Relaxed structures: Sc2InN3

The Sc and In atoms of Sc2InN3 were arranged in different patterns on the sites that they share. All patterns used one cell of 12 atoms with 6 of these sites, and the atoms and the lattice relaxed.

Sc2InN3 (C2/m), C2/m order with 50% unlike pairs, relaxed in r2SCAN (VASP):
{"group": "C2/m", "cell": {"a": 16.717, "b": 3.231, "c": 5.594, "beta": 109.21}, "sites": [["In", "4i", 0.0856, 0, 0.9183], ["N", "2b", 0, 0.5, 0], ["N", "2c", 0, 0, 0.5], ["N", "4i", 0.1675, 0, 0.3448], ["N", "4i", 0.1711, 0.5, 0.83], ["Sc", "4i", 0.083, 0.5, 0.4156], ["Sc", "4i", 0.2495, 0, 0.7482]]}

Sc2InN3 (C2/m), C2/m order with 50% unlike pairs, relaxed in PBE (GPAW):
{"group": "C2/m", "cell": {"a": 16.742, "b": 3.237, "c": 5.605, "beta": 109.16}, "sites": [["In", "4i", 0.086, 0, 0.9187], ["N", "2b", 0, 0.5, 0], ["N", "2c", 0, 0, 0.5], ["N", "4i", 0.1676, 0, 0.3467], ["N", "4i", 0.1719, 0.5, 0.8293], ["Sc", "4i", 0.083, 0.5, 0.4157], ["Sc", "4i", 0.2494, 0, 0.7477]]}

Sc2InN3 (C2/m), C2/m order with 44% unlike pairs, relaxed in r2SCAN (VASP):
{"group": "C2/m", "cell": {"a": 16.708, "b": 3.238, "c": 5.571, "beta": 108.95}, "sites": [["In", "4i", 0.1652, 0.5, 0.8291], ["N", "4i", 0.0805, 0, 0.918], ["N", "4i", 0.0807, 0.5, 0.4057], ["N", "4i", 0.2486, 0.5, 0.2592], ["Sc", "2b", 0, 0.5, 0], ["Sc", "2c", 0, 0, 0.5], ["Sc", "4i", 0.1663, 0, 0.33]]}

Sc2InN3 (C2/m), C2/m order with 44% unlike pairs, relaxed in PBE (GPAW):
{"group": "C2/m", "cell": {"a": 16.732, "b": 3.245, "c": 5.58, "beta": 108.89}, "sites": [["In", "4i", 0.165, 0.5, 0.8284], ["N", "4i", 0.08, 0, 0.9183], ["N", "4i", 0.0803, 0.5, 0.4041], ["N", "4i", 0.2483, 0.5, 0.2611], ["Sc", "2b", 0, 0.5, 0], ["Sc", "2c", 0, 0, 0.5], ["Sc", "4i", 0.1662, 0, 0.3296]]}
